Relaxed structures: MnBi

In MnBi, every Bi atom was replaced by As or Sb. Each began in the structure of MnBi, and the atoms and the lattice relaxed within its symmetry.

MnSb (P63/mmc), held on the lattice of MnBi, spin-polarized, relaxed in PBEsol (VASP):
{"group": "P6_3/mmc", "cell": {"a": 4.225, "c": 5.627}, "sites": [["Mn", "2a", 0, 0, 0], ["Sb", "2d", "1/3", "2/3", 0.75]]}
